Relaxed structures: Pb6STe5

In Pb6STe5, every Pb atom was replaced by Ge, Cd, Sn or Eu. Each began in the structure of Pb6STe5, and the atoms and the lattice relaxed within its symmetry.

Pb6STe5 (C2/m), relaxed in optB88-vdW (CP2K):
{"group": "C2/m", "cell": {"a": 24.069, "b": 4.637, "c": 8.037, "beta": 109.47}, "sites": [["Pb", "4i", 0.0756, 0.5, 0.2264], ["Pb", "4i", 0.0798, 0, 0.7647], ["Pb", "4i", 0.2478, 0.5, 0.7373], ["S", "2a", 0, 0, 0], ["Te", "2d", 0, 0.5, 0.5], ["Te", "4i", 0.1599, 0, 0.4914], ["Te", "4i", 0.1683, 0.5, 0.0034]]}

Sn6STe5 (C2/m), unstable to distortion according to a learned potential, relaxed in optB88-vdW (CP2K):
{"group": "C2/m", "cell": {"a": 23.541, "b": 4.54, "c": 7.858, "beta": 109.48}, "sites": [["S", "2a", 0, 0, 0], ["Sn", "4i", 0.0754, 0.5, 0.9246], ["Sn", "4i", 0.0796, 0, 0.3949], ["Sn", "4i", 0.248, 0.5, 0.7575], ["Te", "2d", 0, 0.5, 0.5], ["Te", "4i", 0.1598, 0, 0.8282], ["Te", "4i", 0.1681, 0.5, 0.3332]]}

Sn6STe5 (C2/m), held on the lattice of Pb6STe5, relaxed in PBEsol (our DFT code):
{"group": "C2/m", "cell": {"a": 23.313, "b": 4.493, "c": 7.777, "beta": 109.48}, "sites": [["S", "2a", 0, 0, 0], ["Sn", "4i", 0.0755, 0.5, 0.9241], ["Sn", "4i", 0.0791, 0, 0.3939], ["Sn", "4i", 0.2485, 0.5, 0.757], ["Te", "2d", 0, 0.5, 0.5], ["Te", "4i", 0.1602, 0, 0.8285], ["Te", "4i", 0.1676, 0.5, 0.3327]]}
